Crystal record: La5Si2O12 (C2/m)

This crystal was modelled from Y5Ge2O12 (C2/m) by replacing Ge by Si, then replacing Y by La.

How was it computed?
We optimised the atoms and lattice with plane-wave r2SCAN, keeping the symmetry. For comparison we relaxed it with the hybrid HSE06.

Computing times, on virtual CPUs of a shared AMD EPYC server
Method | k-points | One run
r2SCAN | 6×6×5 | 2.1 min on 1 CPU
r2SCAN (second run) | 6×6×5 | 1.7 min on 1 CPU
HSEsol | 6×6×5 | 68 s on 8 CPUs
HSE06 | 6×6×5 | 66 s on 8 CPUs
One run is the wall time to compute the 19-atom cell from scratch, at fixed geometry with those k-points, plus any analysis of its bands, orbitals and charges, which differs between methods.

A machine-learned potential finds that this structure, once disturbed, distorts and gains at least 63 meV per atom. HSE06 tends to make a metal's bands too wide and its moments too large, so a GGA is often nearer to measurement. The density of states is a broadened average over interpolated bands, and can be 20% or more from the value at the Fermi level itself.

Where are the atoms?
The crystal is monoclinic (C2/m). Its primitive cell in POSCAR format:
La5Si2O12
1.0
6.322 -2.9043 -0.0417
6.322 2.9043 -0.0417
-2.2529 0 7.439
O Si La
12 2 5
Direct
0.0017 0.0017 0.6569
0.9983 0.9983 0.3431
0.4979 0.4979 0.654
0.5021 0.5021 0.346
0.907 0.4059 0.0839
0.093 0.5941 0.9161
0.5941 0.093 0.9161
0.4059 0.907 0.0839
0.8909 0.397 0.5693
0.1091 0.603 0.4307
0.603 0.1091 0.4307
0.397 0.8909 0.5693
0.76 0.24 0.5
0.24 0.76 0.5
0 0 0
0.3154 0.3154 0.1471
0.6846 0.6846 0.8529
0.3043 0.3043 0.6596
0.6957 0.6957 0.3404

What does the calculation predict?
Formation energy (eV/atom): r2SCAN gives −3.306, HSE06 gives −3.133
Volume per atom (Å³): r2SCAN gives 14.35, HSE06 gives 14.25
Density of states within 0.4 eV of E_F (states/eV per atom): r2SCAN gives 0.55, HSE06 gives 0.33

It has no band gap in r2SCAN, and the states at the Fermi level are mainly O p. It has none in HSEsol or HSE06 either.

What is known of its stability?
At 0 K, r2SCAN finds it unstable, with imaginary vibration at the zone centre (down to 97i cm⁻¹), though PBEsol in a DFT program finds no imaginary vibration at the zone centre.